Relaxed structures from a DFT study of interstitial C in ZrO2 (P42/nmc)

They can include metastable forms and reference structures, such as a clean host or a free molecule. Learned potentials proposed many of the starting structures, and made any amorphous part.

A periodic cell (CO96Zr48, charge +4), relaxed in r2SCAN:
145
Lattice="0 -7.2017 10.4544 7.2017 -10.8025 0 7.2017 10.8025 0" pbc="T T T"
O 8.093 0.919 0.214
O 11.707 0.905 0.22
O 4.638 -6.395 0.278
O 8.07 -6.223 0.275
O 4.446 -2.743 0.304
O 7.985 -2.627 0.276
O 11.796 -2.631 0.266
O 7.966 4.409 0.271
O 4.519 4.586 0.272
O 8.158 8.062 0.303
O 1.522 0.789 0.459
O 3.871 0.795 0.465
C 2.697 0.063 0.626
Zr 8.103 -7.964 1.335
Zr 4.5 -4.599 1.305
Zr 8.075 -4.424 1.331
Zr 11.709 -4.424 1.331
Zr 8.172 -0.855 1.288
Zr 11.606 -0.869 1.301
Zr 4.475 2.841 1.332
Zr 8.083 6.208 1.305
Zr 4.8 -1.053 1.444
Zr 0.587 -1.049 1.443
Zr 8.083 2.67 1.378
Zr 11.682 2.663 1.374
O 2.694 -0.636 1.823
O 9.896 -4.577 2.335
O 9.894 -8.158 2.383
O 6.307 -8.11 2.378
O 2.694 -4.452 2.385
O 6.258 -4.459 2.382
O 9.885 -0.9 2.394
O 6.269 2.699 2.379
O 9.886 2.725 2.361
O 6.322 6.354 2.385
O 6.484 -0.972 2.473
O 13.305 -0.958 2.469
O 8.032 -10.058 2.905
O 4.487 -6.304 2.88
O 8.085 -6.343 2.859
O 8.133 -2.801 2.91
O 11.648 -2.779 2.898
O 0.911 -2.532 2.911
O 4.469 -2.532 2.913
O 4.554 0.74 2.907
O 8.103 0.942 2.879
O 11.669 0.94 2.88
O 4.499 4.465 2.855
O 8.093 4.504 2.877
Zr 2.69 -6.336 3.935
Zr 6.286 -6.325 3.947
Zr 9.893 -6.281 3.918
Zr 2.691 0.943 3.926
Zr 6.295 4.478 3.95
Zr 6.278 -9.904 3.965
Zr 2.692 -2.822 4.008
Zr 6.333 -2.713 3.976
Zr 9.892 -2.709 3.954
Zr 13.451 -2.708 3.975
Zr 6.299 0.893 3.97
Zr 9.884 0.887 3.971
O 2.688 -0.916 4.768
O 6.311 -11.703 5.027
O 6.304 -8.114 4.994
O 9.897 -8.083 4.976
O 2.688 -4.566 5.003
O 6.29 -4.51 4.997
O 9.899 -4.5 4.989
O 13.496 -4.507 4.995
O 6.268 -0.908 5.031
O 9.888 -0.914 5.006
O 6.277 2.684 4.992
O 9.882 2.686 4.957
O 4.483 -9.907 5.513
O 8.137 -9.897 5.497
O 4.525 -6.313 5.493
O 8.093 -6.295 5.468
O 11.703 -6.296 5.466
O 0.907 -2.718 5.494
O 4.47 -2.722 5.497
O 8.065 -2.689 5.503
O 11.719 -2.687 5.499
O 4.454 0.903 5.498
O 8.09 0.894 5.515
O 8.05 4.493 5.491
Zr 8.06 -11.699 6.524
Zr 4.502 -8.109 6.55
Zr 8.113 -8.109 6.52
Zr 11.685 -8.109 6.517
Zr 0.823 -4.506 6.526
Zr 4.564 -4.509 6.529
Zr 8.115 -4.502 6.514
Zr 11.685 -4.497 6.515
Zr 4.531 -0.899 6.526
Zr 8.093 2.696 6.548
Zr 8.094 -0.9 6.569
Zr 11.701 -0.9 6.568
O 9.896 -11.67 7.507
O 2.695 -7.885 7.489
O 2.694 -4.475 7.514
O 6.285 -11.641 7.62
O 6.318 -8.068 7.617
O 9.898 -8.122 7.59
O 6.357 -4.471 7.612
O 9.898 -4.452 7.591
O 13.442 -4.477 7.614
O 6.305 -0.841 7.624
O 9.894 -0.845 7.636
O 6.273 2.728 7.618
O 8.158 -6.282 8.049
O 11.639 -6.283 8.049
O 8.085 -13.484 8.101
O 8.082 -9.889 8.116
O 4.458 -9.823 8.138
O 0.824 -6.214 8.118
O 4.567 -6.212 8.121
O 4.504 -2.677 8.099
O 8.09 -2.65 8.127
O 11.7 -2.659 8.126
O 4.514 0.91 8.115
O 8.138 0.978 8.136
Zr 2.694 -6.072 8.868
Zr 6.407 -6.299 9.05
Zr 9.9 -9.868 9.08
Zr 13.388 -6.305 9.052
Zr 9.896 -2.762 9.107
Zr 2.692 -2.585 9.126
Zr 6.318 0.897 9.149
Zr 6.32 -13.535 9.189
Zr 2.698 -10.035 9.206
Zr 6.28 -9.91 9.153
Zr 9.9 -6.275 9.166
Zr 6.269 -2.724 9.184
O 2.706 -8.021 10.005
O 2.7 -4.356 10.134
O 6.579 -15.45 10.215
O 6.263 -11.693 10.195
O 9.891 -11.607 10.185
O 9.894 -8.094 10.219
O 6.026 -4.637 10.221
O 9.911 -4.498 10.222
O 9.903 -1.014 10.24
O 6.337 -0.887 10.201
O 6.148 -7.992 10.283
O 13.653 -8.002 10.277

A periodic cell (CO96Zr48), relaxed in r2SCAN:
145
Lattice="0 -7.2017 10.4544 7.2017 -10.8025 0 7.2017 10.8025 0" pbc="T T T"
O 4.539 0.884 0.246
O 8.075 4.502 0.248
O 4.388 -6.269 0.288
O 8.108 -6.196 0.286
O 4.508 -2.695 0.257
O 8.072 -2.708 0.271
O 11.785 -2.64 0.27
O 8.098 0.903 0.267
O 11.601 0.88 0.277
O 4.446 4.485 0.28
O 8.03 8.095 0.264
O 1.153 1.019 0.366
Zr 4.472 -4.485 1.31
Zr 8.082 -4.452 1.346
Zr 11.711 -4.487 1.287
Zr 0.888 -0.947 1.314
Zr 4.487 -0.89 1.281
Zr 8.075 -0.889 1.301
Zr 11.67 -0.874 1.331
Zr 4.503 2.675 1.319
Zr 8.079 2.706 1.287
Zr 11.645 2.711 1.291
Zr 8.082 6.286 1.276
Zr 8.019 -7.972 1.456
O 2.655 -4.453 2.323
O 9.898 -4.491 2.342
O 2.694 -0.864 2.325
O 6.277 -0.897 2.34
O 9.879 -0.914 2.35
O 13.484 -0.88 2.33
O 6.295 2.699 2.339
O 9.855 2.706 2.345
O 6.304 6.338 2.342
O 9.902 -8.061 2.372
O 6.206 -8.049 2.41
O 6.278 -4.486 2.356
O 8.08 4.516 2.845
O 8.061 -9.871 2.917
O 4.455 -6.251 2.873
O 8.077 -6.275 2.926
O 4.481 -2.694 2.879
O 8.085 -2.694 2.896
O 11.689 -2.701 2.893
O 0.888 -2.611 2.859
O 4.484 0.922 2.869
O 8.082 0.876 2.865
O 11.677 0.892 2.884
O 4.51 4.531 2.885
Zr 6.268 -9.902 3.935
Zr 2.663 -6.319 3.907
Zr 6.236 -6.297 3.935
Zr 9.916 -6.301 3.928
Zr 2.692 -2.696 3.913
Zr 6.273 -2.711 3.92
Zr 9.891 -2.71 3.927
Zr 13.488 -2.703 3.908
Zr 2.673 0.907 3.909
Zr 6.287 0.874 3.909
Zr 9.87 0.879 3.917
Zr 6.301 4.502 3.91
O 2.696 -4.505 4.92
O 2.682 -0.893 4.945
O 6.332 2.691 4.933
O 9.88 2.679 4.933
O 6.315 -11.71 4.953
O 6.309 -8.096 4.984
O 9.892 -8.1 4.97
O 6.273 -4.498 4.97
O 9.928 -4.502 4.969
O 13.498 -4.505 4.956
O 6.262 -0.918 4.954
O 9.931 -0.917 4.961
O 8.107 4.499 5.445
O 4.522 -9.915 5.487
O 8.104 -9.897 5.516
O 4.498 -6.32 5.458
O 8.107 -6.293 5.518
O 11.715 -6.318 5.5
O 0.904 -2.719 5.479
O 4.474 -2.708 5.494
O 8.105 -2.715 5.493
O 11.731 -2.712 5.508
O 8.097 0.832 5.461
O 4.494 0.892 5.478
Zr 8.113 -11.709 6.524
Zr 4.563 -8.114 6.512
Zr 8.122 -8.094 6.535
Zr 11.698 -8.125 6.518
Zr 0.936 -4.509 6.491
Zr 4.528 -4.517 6.517
Zr 11.735 -4.506 6.535
Zr 4.525 -0.902 6.525
Zr 8.125 -0.926 6.543
Zr 11.732 -0.909 6.531
Zr 8.078 2.668 6.484
Zr 8.129 -4.506 6.554
O 2.75 -8.136 7.514
O 2.7 -4.605 7.511
O 6.256 2.496 7.511
O 9.914 -11.772 7.566
O 6.323 -11.706 7.568
O 6.335 -8.15 7.582
O 9.924 -8.091 7.593
O 6.32 -4.484 7.568
O 9.94 -4.53 7.573
O 13.572 -4.532 7.588
O 9.937 -0.955 7.566
O 6.316 -0.933 7.559
O 0.828 -6.616 7.987
O 4.573 -6.321 8.031
O 8.128 -13.481 8.093
O 4.52 -9.93 8.096
O 8.133 -9.935 8.113
O 8.112 -6.301 8.121
O 11.763 -6.317 8.114
O 4.498 -2.737 8.108
O 8.127 -2.722 8.11
O 11.757 -2.745 8.125
O 4.475 0.822 8.116
O 8.134 0.86 8.097
Zr 2.706 -6.437 8.95
Zr 2.725 -9.922 9.121
Zr 6.316 -9.916 9.147
Zr 9.91 -9.867 9.141
Zr 13.55 -6.2 9.112
Zr 6.326 -2.704 9.133
Zr 9.948 -2.694 9.145
Zr 2.726 -2.59 9.123
Zr 6.315 0.947 9.141
Zr 6.366 -13.515 9.174
Zr 6.314 -6.302 9.155
Zr 9.929 -6.303 9.155
C 1.413 -4.983 9.914
O 6.245 -11.718 10.181
O 9.971 -11.65 10.186
O 2.684 -8.154 10.161
O 6.319 -8.11 10.178
O 9.863 -8.115 10.197
O 13.632 -7.992 10.154
O 2.781 -4.548 10.161
O 6.294 -4.499 10.183
O 9.875 -4.499 10.175
O 6.257 -0.914 10.164
O 9.859 -0.884 10.174
O 6.087 -15.288 10.255

A periodic cell (CO96Zr48, charge +1, atomic moments summing to 0.7 μB), relaxed in r2SCAN:
145
Lattice="0 -7.2017 10.4544 7.2017 -10.8025 0 7.2017 10.8025 0" pbc="T T T"
O 4.509 -6.315 0.28
O 8.112 -6.292 0.263
O 4.491 -2.69 0.267
O 11.703 -2.698 0.265
O 0.895 0.913 0.285
O 4.497 0.897 0.274
O 8.085 0.907 0.262
O 11.762 0.882 0.275
O 4.538 4.515 0.275
O 8.137 4.514 0.337
O 8.121 8.101 0.272
O 8.108 -2.7 0.369
Zr 8.114 -8.09 1.317
Zr 4.506 -4.484 1.299
Zr 8.108 -4.519 1.349
Zr 11.717 -4.485 1.338
Zr 0.915 -0.897 1.302
Zr 4.497 -0.894 1.298
Zr 8.105 -0.863 1.34
Zr 11.723 -0.902 1.311
Zr 4.516 2.681 1.326
Zr 8.107 2.682 1.335
Zr 11.719 2.667 1.348
Zr 8.114 6.324 1.327
O 2.709 -4.519 2.346
O 9.935 -0.929 2.341
O 6.327 -8.095 2.368
O 9.904 -8.084 2.357
O 6.286 -4.465 2.352
O 9.925 -4.463 2.359
O 2.706 -0.893 2.361
O 6.283 -0.922 2.369
O 13.519 -0.894 2.358
O 6.315 2.683 2.365
O 9.904 2.697 2.39
O 6.32 6.298 2.377
O 8.116 -9.899 2.9
O 4.524 -6.307 2.878
O 8.111 -6.271 2.87
O 0.915 -2.704 2.885
O 4.466 -2.709 2.854
O 11.75 -2.709 2.858
O 4.51 0.91 2.884
O 8.114 0.876 2.864
O 11.708 0.912 2.87
O 4.505 4.513 2.877
O 8.109 4.487 2.925
O 8.109 -2.698 3.085
Zr 6.302 -9.912 3.923
Zr 2.727 -6.292 3.915
Zr 6.314 -6.319 3.935
Zr 9.915 -6.33 3.935
Zr 2.692 -2.701 3.932
Zr 6.228 -2.704 3.884
Zr 9.984 -2.701 3.896
Zr 13.537 -2.694 3.927
Zr 2.711 0.865 3.917
Zr 6.311 0.912 3.938
Zr 9.912 0.932 3.939
Zr 6.303 4.53 3.921
O 6.57 -4.469 4.939
O 9.698 -0.909 4.922
O 6.295 -11.715 4.975
O 10.025 -8.165 4.957
O 6.247 -8.14 4.966
O 2.718 -4.491 4.971
O 9.748 -4.485 4.966
O 13.49 -4.475 4.983
O 2.746 -0.924 4.98
O 6.514 -0.942 4.985
O 6.195 2.751 4.953
O 9.992 2.75 4.982
O 8.144 -6.506 5.44
O 8.083 1.113 5.42
O 4.473 -9.931 5.471
O 8.122 -9.95 5.5
O 4.583 -6.256 5.485
O 11.637 -6.254 5.5
O 0.906 -2.697 5.496
O 4.591 -2.721 5.476
O 11.63 -2.683 5.466
O 4.624 0.825 5.516
O 8.082 4.542 5.5
O 8.249 -2.711 6.368
Zr 4.51 -8.104 6.542
Zr 11.723 -8.104 6.509
Zr 11.673 -4.481 6.537
Zr 11.738 -0.892 6.535
Zr 8.128 -0.58 6.548
Zr 8.118 -11.728 6.568
Zr 8.126 -8.22 6.588
Zr 8.081 -4.839 6.574
Zr 0.862 -4.48 6.561
Zr 4.446 -4.51 6.551
Zr 4.539 -0.929 6.571
Zr 8.096 2.814 6.579
O 10.005 -0.418 7.421
O 6.21 -4.793 7.488
O 9.929 -11.757 7.584
O 6.305 -11.699 7.591
O 9.929 -8.159 7.583
O 2.664 -8.11 7.584
O 6.346 -8.076 7.572
O 9.96 -4.693 7.587
O 2.672 -4.5 7.59
O 13.459 -4.462 7.592
O 6.317 -0.961 7.639
O 6.308 2.692 7.581
C 8.49 -2.515 7.714
O 8.081 -13.502 8.114
O 8.126 -9.94 8.149
O 4.592 -9.743 8.149
O 4.436 -6.405 8.132
O 8.126 -6.384 8.107
O 11.742 -6.389 8.122
O 0.878 -6.266 8.117
O 4.504 -2.769 8.121
O 11.642 -2.638 8.101
O 4.513 0.863 8.116
O 8.054 0.927 8.11
O 7.99 -3.534 8.464
Zr 2.745 -9.883 9.113
Zr 6.266 -6.305 9.137
Zr 9.941 -6.324 9.139
Zr 6.266 -13.493 9.152
Zr 6.324 -9.883 9.196
Zr 9.94 -9.903 9.182
Zr 2.682 -6.304 9.175
Zr 13.491 -6.302 9.182
Zr 2.665 -2.702 9.162
Zr 6.289 0.909 9.169
Zr 9.969 -2.771 9.34
Zr 6.179 -2.662 9.278
O 6.299 -15.288 10.197
O 6.29 -11.705 10.204
O 9.915 -11.713 10.203
O 2.69 -8.082 10.209
O 6.309 -8.099 10.216
O 9.907 -8.108 10.202
O 13.53 -8.111 10.202
O 2.716 -4.491 10.207
O 6.244 -4.509 10.21
O 9.93 -0.894 10.162
O 9.967 -4.576 10.283
O 6.306 -0.882 10.252

A periodic cell (CO96Zr48, charge +3, atomic moments summing to 0.8 μB), relaxed in r2SCAN:
145
Lattice="0 -7.2017 10.4544 7.2017 -10.8025 0 7.2017 10.8025 0" pbc="T T T"
O 4.495 0.899 0.207
O 11.666 0.898 0.235
O 8.113 4.515 0.245
O 7.485 -9.816 0.328
O 4.557 -6.264 0.263
O 7.995 -6.248 0.311
O 8.128 -2.662 0.253
O 11.645 -2.72 0.258
O 4.367 -2.593 0.269
O 8.122 0.929 0.256
O 4.451 4.469 0.275
O 8.121 8.071 0.266
C 6.827 -8.667 0.508
Zr 4.64 2.671 1.24
Zr 11.746 -4.506 1.329
Zr 4.525 -4.42 1.276
Zr 8.131 -4.407 1.31
Zr 0.933 -0.993 1.331
Zr 8.17 -0.863 1.312
Zr 11.73 -0.908 1.25
Zr 8.07 2.727 1.28
Zr 11.461 2.729 1.286
Zr 8.164 6.276 1.315
Zr 4.554 -0.85 1.36
Zr 8.503 -7.822 1.606
O 6.368 -8.324 1.739
O 6.354 -0.936 2.332
O 13.528 -0.797 2.34
O 6.38 6.447 2.308
O 2.767 -4.519 2.368
O 6.319 -4.527 2.382
O 9.904 -4.526 2.364
O 2.718 -0.827 2.356
O 9.964 -0.848 2.359
O 6.331 2.732 2.367
O 9.801 2.725 2.394
O 3.051 2.82 2.532
O 8.223 -9.665 2.864
O 4.574 -6.479 2.874
O 4.536 -2.67 2.877
O 8.15 -2.682 2.869
O 11.732 -2.677 2.864
O 0.963 -2.594 2.865
O 4.586 0.84 2.861
O 8.122 0.873 2.872
O 11.731 1.071 2.877
O 8.134 4.571 2.871
O 4.628 4.723 2.912
O 8.156 -6.36 2.969
Zr 6.355 -9.947 3.902
Zr 2.749 -6.276 3.928
Zr 9.949 -2.651 3.925
Zr 13.534 -2.705 3.9
Zr 6.346 -2.619 3.915
Zr 2.789 0.915 3.947
Zr 6.362 0.928 3.939
Zr 9.941 0.916 3.914
Zr 6.379 4.524 3.947
Zr 10.07 -6.213 3.992
Zr 6.3 -6.139 4.007
Zr 2.749 -2.678 3.957
O 6.349 -8.066 4.744
O 13.564 -4.473 4.931
O 6.335 2.72 4.948
O 6.364 -11.7 4.959
O 9.896 -8.057 5.016
O 2.764 -4.488 4.976
O 6.301 -4.388 5.015
O 9.943 -4.435 5.003
O 2.709 -0.87 4.978
O 6.332 -0.859 4.976
O 9.962 -0.867 4.974
O 9.975 2.719 4.981
O 4.595 -9.899 5.474
O 8.106 -9.891 5.471
O 4.585 -6.254 5.481
O 11.71 -6.283 5.47
O 8.074 -6.225 5.525
O 0.957 -2.698 5.497
O 8.148 -2.653 5.483
O 11.758 -2.673 5.477
O 4.492 -2.65 5.499
O 4.495 0.915 5.471
O 8.156 0.922 5.482
O 8.17 4.507 5.489
Zr 8.121 -11.679 6.514
Zr 4.53 -8.095 6.473
Zr 8.144 -8.068 6.476
Zr 11.64 -8.098 6.508
Zr 0.901 -4.483 6.534
Zr 11.709 -4.456 6.529
Zr 4.524 -4.441 6.545
Zr 4.493 -0.871 6.548
Zr 8.13 -0.871 6.539
Zr 11.721 -0.878 6.527
Zr 8.169 2.711 6.521
Zr 8.136 -4.437 6.559
O 6.331 -8.094 7.502
O 13.502 -4.677 7.467
O 6.299 2.689 7.498
O 9.899 -11.751 7.593
O 6.321 -11.736 7.596
O 9.873 -8.159 7.591
O 2.773 -8.102 7.582
O 2.715 -4.516 7.618
O 6.332 -4.463 7.597
O 9.927 -4.469 7.611
O 6.312 -0.919 7.579
O 9.935 -0.899 7.584
O 11.623 -6.387 8.03
O 8.076 -13.568 8.131
O 4.517 -9.896 8.102
O 8.102 -9.94 8.087
O 0.942 -6.384 8.128
O 4.559 -6.278 8.059
O 8.132 -6.291 8.102
O 4.493 -2.718 8.121
O 8.127 -2.668 8.103
O 11.748 -2.722 8.092
O 4.499 0.882 8.085
O 8.112 0.913 8.099
Zr 13.449 -6.527 8.898
Zr 6.325 -9.811 9.088
Zr 2.8 -6.261 9.057
Zr 6.356 -6.29 9.109
Zr 6.317 -2.693 9.114
Zr 9.936 -2.652 9.122
Zr 6.294 0.816 9.124
Zr 6.305 -13.308 9.151
Zr 9.899 -9.909 9.153
Zr 2.701 -9.837 9.164
Zr 9.905 -6.303 9.165
Zr 2.684 -2.7 9.159
O 6.172 -15.381 9.924
O 13.443 -8.206 10.125
O 9.853 -11.723 10.191
O 6.243 -11.568 10.208
O 6.312 -8.069 10.165
O 9.895 -8.098 10.194
O 2.435 -7.949 10.188
O 6.323 -4.497 10.194
O 9.921 -4.466 10.224
O 6.26 -0.931 10.197
O 9.937 -0.879 10.183
O 2.583 -4.552 10.306

A periodic cell (CO40Zr20, charge +2), relaxed in r2SCAN:
61
Lattice="3.6008 7.2017 -5.2272 3.6008 7.2017 5.2272 7.2017 -3.6008 -5.2272" pbc="T T T"
O 9.815 2.666 -8.272
O 7.983 4.563 -7.693
Zr 9.804 4.574 -6.537
Zr 6.237 4.598 -6.426
O 9.535 2.705 -5.71
O 9.956 6.375 -5.508
O 6.318 2.768 -5.431
O 6.245 6.375 -5.324
O 7.824 0.799 -4.952
O 4.524 4.445 -4.973
O 8.039 4.612 -5.04
O 11.759 8.178 -4.999
O 8.046 8.187 -4.794
Zr 7.991 2.724 -4.035
Zr 11.654 6.268 -3.95
Zr 4.422 6.362 -3.992
Zr 8.048 10.047 -3.953
Zr 8.158 -0.867 -3.77
Zr 4.437 2.748 -3.825
Zr 8.004 6.36 -3.831
Zr 11.513 9.821 -3.754
Zr 4.319 -0.559 -3.427
O 9.896 2.813 -3.19
O 9.867 6.154 -2.997
O 6.301 -0.738 -2.784
O 6.251 2.679 -2.789
O 2.637 2.786 -2.798
O 6.178 6.298 -2.747
O 6.33 9.821 -2.741
O 9.749 9.815 -2.727
O 7.982 4.457 -2.451
O 8.203 0.984 -2.359
O 4.434 4.52 -2.401
O 4.414 8.113 -2.369
O 11.571 8.106 -2.392
O 8.075 11.702 -2.448
O 8.044 7.853 -2.15
O 4.446 1.049 -2.106
Zr 9.92 4.268 -1.734
Zr 2.617 4.521 -1.38
Zr 6.181 4.534 -1.393
Zr 6.433 0.993 -1.26
Zr 6.206 8.007 -1.268
Zr 9.813 8.2 -1.226
Zr 6.359 11.573 -1.243
Zr 2.579 1.017 -1.106
O 6.737 13.439 -0.579
O 9.735 6.06 -0.521
O 6.271 9.813 -0.157
O 2.659 2.838 -0.123
O 6.344 2.846 -0.112
O 8.588 4.267 0.043
O 6.397 6.23 -0.04
O 4.414 4.597 0.14
O 4.412 8.011 0.185
O 0.914 1.028 0.285
C 8.883 5.509 0.282
O 8.219 8.139 0.432
Zr 4.597 6.284 1.312
O 6.138 6.37 2.667
O 4.573 8.189 2.767

A periodic cell (CO40Zr20, charge +2), relaxed in r2SCAN:
61
Lattice="3.6008 7.2017 -5.2272 3.6008 7.2017 5.2272 7.2017 -3.6008 -5.2272" pbc="T T T"
O 9.889 2.733 -8.152
O 8.123 4.606 -7.656
Zr 6.372 4.538 -6.551
Zr 9.948 4.517 -6.615
C 8.095 7.184 -5.662
O 9.868 2.707 -5.573
O 10.216 6.33 -5.628
O 6.069 6.364 -5.553
O 13.553 9.935 -5.554
O 6.264 2.719 -5.547
O 8.069 0.878 -5.114
O 4.486 4.543 -5.081
O 11.781 8.184 -5.118
O 8.08 4.48 -5.044
O 8.021 8.072 -4.695
Zr 8.181 -0.873 -3.961
Zr 8.114 2.662 -4.036
Zr 4.5 2.799 -4.033
Zr 11.701 6.314 -4.039
Zr 4.47 6.375 -4.015
Zr 11.719 9.894 -3.969
Zr 8.159 10.069 -3.918
Zr 8.028 6.132 -3.763
O 6.346 -0.748 -2.983
O 9.916 2.703 -2.959
O 9.87 6.312 -2.951
O 2.741 2.504 -2.92
O 6.258 2.47 -2.939
O 6.205 6.256 -2.855
O 6.371 9.884 -2.913
O 9.954 9.897 -2.895
O 8.301 0.91 -2.546
O 4.46 4.422 -2.459
O 11.74 8.019 -2.501
O 4.508 8.141 -2.489
O 8.194 11.718 -2.471
O 7.999 4.393 -2.43
O 8.098 8.056 -2.197
O 4.512 0.523 -1.642
Zr 6.675 0.943 -1.436
Zr 2.336 0.972 -1.425
Zr 2.688 4.495 -1.369
Zr 9.778 4.509 -1.36
Zr 9.941 8.086 -1.372
Zr 6.443 11.74 -1.369
Zr 6.201 4.49 -1.32
Zr 6.288 8.11 -1.306
O 9.742 6.302 -0.353
O 2.714 2.706 -0.3
O 6.199 2.65 -0.292
O 6.332 6.261 -0.294
O 6.303 9.948 -0.308
O 0.813 0.994 0.112
O 4.546 8.075 0.139
O 8.062 4.437 0.173
O 4.482 4.546 0.159
O 8.011 8.113 0.487
Zr 8.108 6.229 1.232
Zr 4.512 6.351 1.235
O 6.277 6.464 2.308
O 4.319 8.158 2.691

A periodic cell (CO40Zr20), relaxed in r2SCAN:
61
Lattice="3.6008 7.2017 -5.2272 3.6008 7.2017 5.2272 7.2017 -3.6008 -5.2272" pbc="T T T"
O 9.947 2.662 -8.09
O 8.154 4.502 -7.545
Zr 6.345 4.501 -6.541
Zr 9.928 4.478 -6.478
O 9.933 2.621 -5.451
O 6.217 2.78 -5.469
O 6.327 6.291 -5.476
O 13.491 9.963 -5.461
O 9.98 6.276 -5.449
O 7.829 0.968 -4.983
O 4.429 4.552 -4.954
O 8.153 8.053 -5.018
O 8.162 4.468 -4.933
O 11.794 8.091 -4.942
Zr 7.918 -0.885 -3.961
Zr 8.339 9.881 -3.973
Zr 4.588 2.731 -3.935
Zr 8.16 2.654 -3.892
Zr 4.57 6.343 -3.918
Zr 8.182 6.295 -3.893
Zr 11.757 6.264 -3.945
Zr 11.767 9.897 -3.923
O 6.333 9.421 -3.251
O 2.756 2.744 -2.922
O 6.357 6.292 -2.879
O 9.982 6.278 -2.865
O 6.238 -0.853 -2.788
O 6.363 2.696 -2.845
O 9.96 2.705 -2.827
O 10.024 9.914 -2.789
O 4.509 0.947 -2.36
O 4.582 4.508 -2.391
O 8.186 8.042 -2.358
O 11.753 8.092 -2.353
O 8.147 0.839 -2.321
O 8.185 4.509 -2.337
O 4.474 8.031 -2.325
O 8.136 11.631 -2.341
Zr 2.779 4.566 -1.457
Zr 6.358 8.059 -1.358
Zr 2.742 0.858 -1.304
Zr 6.316 0.851 -1.315
Zr 6.384 4.498 -1.294
Zr 9.984 4.534 -1.333
Zr 9.951 8.154 -1.286
Zr 6.34 11.808 -1.257
O 6.3 9.893 -0.44
O 2.733 2.795 -0.273
O 6.44 6.34 -0.281
O 6.39 2.644 -0.238
O 9.875 6.281 -0.232
O 0.93 0.897 0.219
O 4.814 4.537 0.182
O 8.072 4.5 0.301
O 4.533 8.038 0.283
O 8.137 8.134 0.269
C 2.736 3.395 1.171
Zr 4.52 6.221 1.291
Zr 8.081 6.327 1.288
O 6.311 6.304 2.375
O 4.571 8.129 2.875

A periodic cell (CO40Zr20, charge +1, atomic moments summing to 0.7 μB), relaxed in r2SCAN:
61
Lattice="3.6008 7.2017 -5.2272 3.6008 7.2017 5.2272 7.2017 -3.6008 -5.2272" pbc="T T T"
O 10.01 2.753 -8.055
O 8.103 4.481 -7.54
Zr 6.274 4.49 -6.56
Zr 9.926 4.464 -6.506
O 6.161 2.808 -5.459
O 10.055 6.231 -5.459
O 6.335 6.295 -5.466
O 9.886 2.606 -5.436
O 13.517 9.987 -5.432
O 8.162 4.477 -4.952
O 4.428 4.573 -4.973
O 8.373 7.969 -4.902
O 11.834 8.111 -4.891
O 7.605 0.998 -4.778
Zr 11.677 6.276 -3.958
Zr 8.43 9.824 -3.95
Zr 7.804 -0.875 -3.906
Zr 4.556 2.724 -3.948
Zr 8.094 2.706 -3.873
Zr 8.147 6.247 -3.899
Zr 4.611 6.358 -3.943
Zr 11.814 9.916 -3.89
O 2.705 2.743 -3.021
O 6.15 -0.94 -2.767
O 6.313 2.648 -2.788
O 9.887 2.633 -2.811
O 6.372 6.384 -2.849
O 9.893 6.372 -2.809
O 10.055 9.884 -2.781
O 4.468 0.845 -2.368
O 4.633 4.552 -2.442
O 4.558 8.248 -2.391
O 8.074 11.56 -2.375
O 8.134 0.697 -2.286
O 8.125 4.488 -2.345
O 11.743 8.107 -2.267
O 8.062 8.34 -2.338
Zr 2.813 4.545 -1.503
Zr 2.633 0.776 -1.426
Zr 6.268 0.825 -1.308
Zr 6.341 4.44 -1.251
Zr 9.906 4.533 -1.295
Zr 6.321 8.017 -1.267
Zr 9.902 8.155 -1.251
Zr 6.303 11.793 -1.225
O 3.518 2.573 -0.643
O 6.304 9.89 -0.479
O 6.418 2.637 -0.204
O 6.394 6.279 -0.24
O 9.832 6.262 -0.204
C 2.522 3.1 0.127
O 0.972 0.937 0.184
O 4.537 8.011 0.242
O 4.723 4.505 0.256
O 8.085 4.486 0.297
O 8.095 8.104 0.272
Zr 4.421 6.22 1.277
Zr 8.012 6.307 1.312
O 2.72 2.84 1.46
O 6.218 6.289 2.392
O 4.459 8.131 2.809

A periodic cell (CO40Zr20, charge +4), relaxed in HSE06:
61
Lattice="3.6008 7.2017 -5.2272 3.6008 7.2017 5.2272 7.2017 -3.6008 -5.2272" pbc="T T T"
O 9.687 2.739 -7.961
O 8.021 4.602 -7.574
Zr 6.282 4.383 -6.483
Zr 9.864 4.541 -6.497
O 6.312 6.381 -5.753
O 6.296 2.654 -5.41
O 9.902 2.721 -5.408
O 9.798 6.435 -5.371
O 13.635 9.985 -5.379
O 8.067 0.905 -4.978
O 4.528 4.486 -4.956
O 8.093 4.492 -4.968
O 11.782 8.162 -5.034
O 5.101 7.945 -4.81
O 7.446 7.97 -4.791
C 6.276 7.236 -4.65
Zr 4.607 2.617 -3.969
Zr 11.774 6.379 -3.964
Zr 8.142 -0.855 -3.886
Zr 8.117 2.692 -3.941
Zr 8.06 9.99 -3.859
Zr 4.164 6.164 -3.762
Zr 8.384 6.186 -3.804
Zr 11.542 9.863 -3.843
O 6.273 6.533 -3.479
O 2.753 2.726 -2.937
O 6.34 -0.905 -2.788
O 6.371 2.742 -2.767
O 9.852 2.75 -2.8
O 10.033 6.255 -2.75
O 6.315 9.831 -2.837
O 9.838 9.902 -2.744
O 8.19 0.838 -2.425
O 4.605 0.981 -2.364
O 8.025 4.678 -2.354
O 4.43 7.987 -2.354
O 11.671 8.073 -2.38
O 8.115 11.728 -2.367
O 4.483 4.651 -2.338
O 8.147 7.936 -2.333
Zr 2.724 1.086 -1.625
Zr 6.433 0.873 -1.425
Zr 9.816 4.453 -1.391
Zr 2.634 4.558 -1.253
Zr 6.285 8.139 -1.339
Zr 6.381 11.732 -1.25
Zr 6.207 4.348 -1.162
Zr 9.898 7.979 -1.239
O 6.212 6.29 -0.558
O 2.672 2.79 -0.312
O 6.362 9.894 -0.256
O 6.065 2.484 -0.121
O 10.065 6.087 -0.14
O 7.934 4.4 0.243
O 4.434 8.196 0.237
O 4.541 4.517 0.297
O 8.203 8.008 0.259
Zr 8.146 6.21 1.324
Zr 4.466 6.394 1.277
O 6.32 6.542 2.104
O 4.467 8.087 2.88
